Relaxed structures: WVS4

In WVS4, one S atom in 16 (next to 3 V) was replaced by Cl, As or Br. All runs used one cell of 24 atoms, in which the atoms and the lattice relaxed.

Cl substituting for S (next to 3 V) in WVS4 (P-6m2), 1 in 16, relaxed in PBE+D3(BJ) (GPAW):
{"group": "P3m1", "cell": {"a": 6.288, "c": 11.9}, "sites": [["Cl", "1a", 0, 0, 0.3735], ["S", "1a", 0, 0, 0.6199], ["S", "1c", "2/3", "1/3", 0.1316], ["S", "1c", "2/3", "1/3", 0.8664], ["S", "3d", 0.0009, 0.5005, 0.6274], ["S", "3d", 0.1665, 0.333, 0.8664], ["S", "3d", 0.167, 0.3339, 0.1315], ["S", "3d", 0.5008, 0.0015, 0.3763], ["V", "1c", "2/3", "1/3", 0.5029], ["V", "3d", 0.1734, 0.3469, 0.5016], ["W", "1a", 0, 0, 0.9991], ["W", "3d", 0.5001, 0.0001, 0.9989]]}

As substituting for S (next to 3 V) in WVS4 (P-6m2), 1 in 16, spin-polarized, relaxed in PBE+D3(BJ) (GPAW):
{"group": "P3m1", "cell": {"a": 6.303, "c": 11.85}, "sites": [["As", "1a", 0, 0, 0.3593], ["S", "1a", 0, 0, 0.6235], ["S", "1c", "2/3", "1/3", 0.1329], ["S", "1c", "2/3", "1/3", 0.8672], ["S", "3d", 0.1662, 0.3324, 0.1326], ["S", "3d", 0.1667, 0.3334, 0.8668], ["S", "3d", 0.5004, 0.0008, 0.3759], ["S", "3d", 0.5006, 0.0012, 0.6274], ["V", "1c", "2/3", "1/3", 0.5007], ["V", "3d", 0.1682, 0.3364, 0.5029], ["W", "1a", 0, 0, 0.9995], ["W", "3d", 0.5, 0, 0.9999]]}

Br substituting for S (next to 3 V) in WVS4 (P-6m2), 1 in 16, relaxed in PBE+D3(BJ) (GPAW):
{"group": "P3m1", "cell": {"a": 6.305, "c": 11.994}, "sites": [["Br", "1a", 0, 0, 0.3648], ["S", "1a", 0, 0, 0.6188], ["S", "1c", "2/3", "1/3", 0.1291], ["S", "1c", "2/3", "1/3", 0.8661], ["S", "3d", 0.0001, 0.5, 0.6294], ["S", "3d", 0.1664, 0.3328, 0.8662], ["S", "3d", 0.1673, 0.3345, 0.1287], ["S", "3d", 0.5008, 0.0016, 0.3798], ["V", "1c", "2/3", "1/3", 0.5058], ["V", "3d", 0.1753, 0.3506, 0.5045], ["W", "1a", 0, 0, 0.9978], ["W", "3d", 0.5001, 0.0003, 0.9974]]}
